Relaxed structures: Cs2AuH5

Films of Cs2AuH5 with (100) faces were cut to different thicknesses. Each has the bulk's composition, and bare surfaces. Indices refer to the conventional cell of the ordered crystal (I4mm). The in-plane lattice was held at the bulk's, and all atoms relaxed.

The (100) surface of Cs2AuH5 (I4mm), 6.2 Å film, relaxed in HSE06 (VASP):
16
Lattice="6.3093 0 0 0 9.4578 0 0 0 18.4062" pbc="T T F"
H 2.043 7.227 6.703
H 4.267 7.227 6.703
Cs 0 4.849 7.524
Cs 0 9.298 7.728
H 3.155 5.035 7.776
Au 3.155 6.991 7.864
H 1.982 7.064 9.021
H 4.328 7.064 9.021
H 1.173 2.335 9.385
H 5.136 2.335 9.385
Au 0 2.262 10.542
H 0 0.306 10.63
Cs 3.155 4.569 10.678
Cs 3.155 0.12 10.882
H 1.112 2.498 11.703
H 5.197 2.498 11.703

The (100) surface of Cs2AuH5 (I4mm), 6.2 Å film, relaxed in PBEsol (Quantum ESPRESSO):
16
Lattice="6.1883 0 0 0 9.2731 0 0 0 18.4062" pbc="T T F"
H 1.982 7.073 6.722
H 4.206 7.073 6.722
Cs 0 4.758 7.604
Cs 0 9.135 7.708
H 3.094 4.945 7.825
Au 3.094 6.837 7.895
H 1.912 6.932 9.054
H 4.277 6.932 9.054
H 1.183 2.296 9.353
H 5.006 2.296 9.353
Au 0 2.2 10.511
H 0 0.308 10.581
Cs 3.094 4.498 10.698
Cs 3.094 0.121 10.802
H 1.112 2.437 11.684
H 5.076 2.437 11.684

The (100) surface of Cs2AuH5 (I4mm), 6.2 Å film, relaxed in r2SCAN (VASP):
16
Lattice="6.2755 0 0 0 9.399 0 0 0 18.4062" pbc="T T F"
H 2.025 7.172 6.681
H 4.25 7.172 6.681
Cs 0 4.805 7.545
Cs 0 9.264 7.708
H 3.138 5.006 7.767
Au 3.138 6.949 7.846
H 1.961 7.023 9.002
H 4.314 7.023 9.002
H 1.177 2.324 9.404
H 5.099 2.324 9.404
H 0 0.307 10.639
Au 0 2.25 10.56
Cs 3.138 4.565 10.699
Cs 3.138 0.105 10.861
H 1.112 2.472 11.725
H 5.163 2.472 11.725

The (100) surface of Cs2AuH5 (I4mm), 9.3 Å film, relaxed in HSE06 (VASP):
24
Lattice="6.3093 0 0 0 9.4578 0 0 0 21.501" pbc="T T F"
H 2.039 7.238 6.542
H 4.27 7.238 6.542
Cs 0 4.862 7.471
H 3.155 5.044 7.626
Au 3.155 6.994 7.698
Cs 0 9.31 7.772
H 1.978 7.064 8.851
H 4.331 7.064 8.851
H 1.145 2.402 9.59
H 5.164 2.402 9.59
H 0 0.276 10.751
Au 0 2.252 10.751
Cs 3.155 4.704 10.751
Cs 3.155 9.428 10.751
H 1.145 2.402 11.911
H 5.164 2.402 11.911
H 1.978 7.064 12.65
H 4.331 7.064 12.65
Cs 0 9.31 13.729
Au 3.155 6.994 13.803
H 3.155 5.044 13.875
Cs 0 4.862 14.03
H 2.039 7.238 14.959
H 4.27 7.238 14.959

The (100) surface of Cs2AuH5 (I4mm), 9.3 Å film, relaxed in PBEsol (Quantum ESPRESSO):
24
Lattice="6.1883 0 0 0 9.2731 0 0 0 21.501" pbc="T T F"
H 1.977 7.096 6.605
H 4.211 7.096 6.605
Cs 0 4.764 7.586
H 3.094 4.952 7.688
Au 3.094 6.84 7.769
Cs 0 9.141 7.813
H 1.909 6.918 8.926
H 4.279 6.918 8.926
H 1.151 2.359 9.584
H 5.038 2.359 9.584
H 0 0.293 10.751
Au 0 2.197 10.751
Cs 3.094 4.608 10.751
Cs 3.094 9.253 10.751
H 1.151 2.359 11.917
H 5.038 2.359 11.917
H 1.909 6.918 12.575
H 4.279 6.918 12.575
Au 3.094 6.84 13.732
Cs 0 9.141 13.688
H 3.094 4.952 13.813
Cs 0 4.764 13.915
H 1.977 7.096 14.896
H 4.211 7.096 14.896

The (100) surface of Cs2AuH5 (I4mm), 9.3 Å film, relaxed in r2SCAN (VASP):
24
Lattice="6.2755 0 0 0 9.399 0 0 0 21.501" pbc="T T F"
H 2.021 7.187 6.547
H 4.254 7.187 6.547
Cs 0 4.815 7.518
H 3.138 5.013 7.626
Au 3.138 6.951 7.705
Cs 0 9.273 7.757
H 1.959 7.014 8.859
H 4.316 7.014 8.859
H 1.148 2.389 9.59
H 5.128 2.389 9.59
H 0 0.288 10.751
Au 0 2.244 10.751
Cs 3.138 4.678 10.751
Cs 3.138 9.371 10.751
H 1.148 2.389 11.911
H 5.128 2.389 11.911
H 1.959 7.014 12.642
H 4.316 7.014 12.642
Cs 0 9.273 13.744
Au 3.138 6.951 13.796
H 3.138 5.013 13.875
Cs 0 4.815 13.983
H 2.021 7.187 14.954
H 4.254 7.187 14.954

The (100) surface of Cs2AuH5 (I4mm), 12.4 Å film, relaxed in HSE06 (VASP):
32
Lattice="6.3093 0 0 0 9.4578 0 0 0 24.5959" pbc="T T F"
H 2.041 7.223 6.563
H 4.269 7.223 6.563
Cs 0 4.856 7.466
H 3.155 5.041 7.668
Au 3.155 6.991 7.723
Cs 0 9.304 7.713
H 1.977 7.073 8.876
H 4.332 7.073 8.876
H 1.15 2.393 9.47
H 5.16 2.393 9.47
Au 0 2.257 10.627
H 0 0.298 10.662
Cs 3.155 4.72 10.746
Cs 3.155 9.446 10.772
H 1.148 2.423 11.781
H 5.161 2.423 11.781
H 2.007 7.152 12.815
H 4.303 7.152 12.815
Cs 0 4.717 13.824
Cs 0 9.449 13.85
H 3.155 5.027 13.934
Au 3.155 6.986 13.969
H 2.005 7.122 15.126
H 4.304 7.122 15.126
H 1.177 2.344 15.72
H 5.132 2.344 15.72
H 0 0.312 16.928
Au 0 2.262 16.873
Cs 3.155 4.575 16.883
Cs 3.155 0.127 17.13
H 1.114 2.494 18.032
H 5.195 2.494 18.032

The (100) surface of Cs2AuH5 (I4mm), 12.4 Å film, relaxed in PBEsol (Quantum ESPRESSO):
32
Lattice="6.1883 0 0 0 9.2731 0 0 0 24.5959" pbc="T T F"
H 1.979 7.071 6.644
H 4.209 7.071 6.644
Cs 0 4.761 7.598
H 3.094 4.946 7.764
Au 3.094 6.834 7.814
Cs 0 9.139 7.764
H 1.909 6.933 8.969
H 4.28 6.933 8.969
H 1.157 2.357 9.496
H 5.031 2.357 9.496
H 0 0.304 10.675
Au 0 2.2 10.656
Cs 3.094 4.635 10.8
Cs 3.094 9.27 10.791
H 1.153 2.369 11.818
H 5.036 2.369 11.818
H 1.941 7.005 12.778
H 4.247 7.005 12.778
Cs 0 4.633 13.805
Cs 0 9.272 13.796
H 3.094 4.941 13.921
Au 3.094 6.837 13.94
H 1.937 6.994 15.1
H 4.251 6.994 15.1
H 1.185 2.297 15.627
H 5.003 2.297 15.627
H 0 0.31 16.832
Au 0 2.198 16.782
Cs 3.094 4.503 16.832
Cs 3.094 0.125 16.998
H 1.115 2.435 17.952
H 5.073 2.435 17.952

The (100) surface of Cs2AuH5 (I4mm), 12.4 Å film, relaxed in r2SCAN (VASP):
32
Lattice="6.2755 0 0 0 9.399 0 0 0 24.5959" pbc="T T F"
H 2.023 7.17 6.561
H 4.253 7.17 6.561
Cs 0 4.812 7.504
H 3.138 5.01 7.668
Au 3.138 6.947 7.724
Cs 0 9.271 7.699
H 1.958 7.026 8.877
H 4.317 7.026 8.877
H 1.153 2.385 9.486
H 5.122 2.385 9.486
Au 0 2.246 10.643
H 0 0.302 10.662
Cs 3.138 4.699 10.76
Cs 3.138 9.387 10.772
H 1.15 2.399 11.798
H 5.126 2.399 11.798
H 1.988 7.098 12.797
H 4.288 7.098 12.797
Cs 0 -0.001 13.836
Cs 0 4.688 13.824
H 3.138 5.001 13.934
Au 3.138 6.946 13.953
H 1.985 7.084 15.11
H 4.291 7.084 15.11
H 1.179 2.326 15.719
H 5.096 2.326 15.719
H 0 0.31 16.928
Au 0 2.248 16.872
Cs 3.138 4.571 16.897
Cs 3.138 0.112 17.092
H 1.115 2.47 18.035
H 5.16 2.47 18.035

The (100) surface of Cs2AuH5 (I4mm), 15.5 Å film, relaxed in HSE06 (VASP):
40
Lattice="6.3093 0 0 0 9.4578 0 0 0 27.6907" pbc="T T F"
H 2.04 7.235 6.521
H 4.269 7.235 6.521
Cs 0 4.855 7.431
H 3.155 5.043 7.61
Au 3.155 6.995 7.678
Cs 0 9.308 7.708
H 1.978 7.068 8.83
H 4.332 7.068 8.83
H 1.148 2.389 9.478
H 5.162 2.389 9.478
Au 0 2.253 10.637
H 0 0.294 10.672
Cs 3.155 4.712 10.695
Cs 3.155 9.443 10.727
H 1.148 2.423 11.79
H 5.161 2.423 11.79
H 2.002 7.136 12.696
H 4.308 7.136 12.696
Cs 0 0.01 13.845
Cs 0 4.729 13.845
H 3.155 5.037 13.845
Au 3.155 6.983 13.845
H 2.002 7.136 14.995
H 4.308 7.136 14.995
H 1.148 2.423 15.901
H 5.161 2.423 15.901
H 0 0.294 17.018
Cs 3.155 4.712 16.995
Cs 3.155 9.443 16.964
Au 0 2.253 17.054
H 1.148 2.389 18.213
H 5.162 2.389 18.213
H 1.978 7.068 18.86
H 4.332 7.068 18.86
Au 3.155 6.995 20.013
Cs 0 9.308 19.982
H 3.155 5.043 20.081
Cs 0 4.855 20.26
H 2.04 7.235 21.17
H 4.269 7.235 21.17

The (100) surface of Cs2AuH5 (I4mm), 15.5 Å film, relaxed in PBEsol (Quantum ESPRESSO):
40
Lattice="6.1883 0 0 0 9.2731 0 0 0 27.6907" pbc="T T F"
H 1.979 7.079 6.622
H 4.209 7.079 6.622
Cs 0 4.759 7.589
H 3.094 4.945 7.726
Au 3.094 6.834 7.79
Cs 0 9.128 7.79
H 1.91 6.922 8.947
H 4.279 6.922 8.947
H 1.154 2.348 9.524
H 5.034 2.348 9.524
H 0 0.302 10.721
Au 0 2.198 10.689
Cs 3.094 4.624 10.766
Cs 3.094 9.271 10.768
H 1.153 2.376 11.849
H 5.035 2.376 11.849
H 1.935 7.005 12.689
H 4.253 7.005 12.689
Cs 0 0.03 13.845
Cs 0 4.648 13.845
H 3.094 4.954 13.845
Au 3.094 6.844 13.845
H 1.935 7.005 15.001
H 4.253 7.005 15.001
H 1.153 2.376 15.842
H 5.035 2.376 15.842
Cs 3.094 4.624 16.925
Cs 3.094 9.271 16.922
H 0 0.302 16.969
Au 0 2.198 17.002
H 1.154 2.348 18.167
H 5.034 2.348 18.167
H 1.91 6.922 18.743
H 4.279 6.922 18.743
Au 3.094 6.834 19.9
Cs 0 9.128 19.901
H 3.094 4.945 19.964
Cs 0 4.759 20.102
H 1.979 7.079 21.068
H 4.209 7.079 21.068

The (100) surface of Cs2AuH5 (I4mm), 15.5 Å film, relaxed in r2SCAN (VASP):
40
Lattice="6.2755 0 0 0 9.399 0 0 0 27.6907" pbc="T T F"
H 2.022 7.181 6.538
H 4.254 7.181 6.538
Cs 0 4.812 7.488
H 3.138 5.01 7.625
Au 3.138 6.95 7.697
Cs 0 9.268 7.709
H 1.959 7.018 8.851
H 4.316 7.018 8.851
H 1.151 2.38 9.504
H 5.125 2.38 9.504
H 0 0.3 10.686
Au 0 2.244 10.663
Cs 3.138 4.684 10.719
Cs 3.138 9.391 10.737
H 1.149 2.4 11.818
H 5.126 2.4 11.818
H 1.983 7.091 12.694
H 4.293 7.091 12.694
Cs 0 0.016 13.845
Cs 0 4.706 13.845
H 3.138 5.01 13.845
Au 3.138 6.946 13.845
H 1.983 7.091 14.997
H 4.293 7.091 14.997
H 1.149 2.4 15.872
H 5.126 2.4 15.872
H 0 0.3 17.005
Au 0 2.244 17.028
Cs 3.138 4.684 16.972
Cs 3.138 9.391 16.953
H 1.151 2.38 18.187
H 5.125 2.38 18.187
H 1.959 7.018 18.84
H 4.316 7.018 18.84
Au 3.138 6.95 19.994
Cs 0 9.268 19.982
H 3.138 5.01 20.066
Cs 0 4.812 20.202
H 2.022 7.181 21.153
H 4.254 7.181 21.153
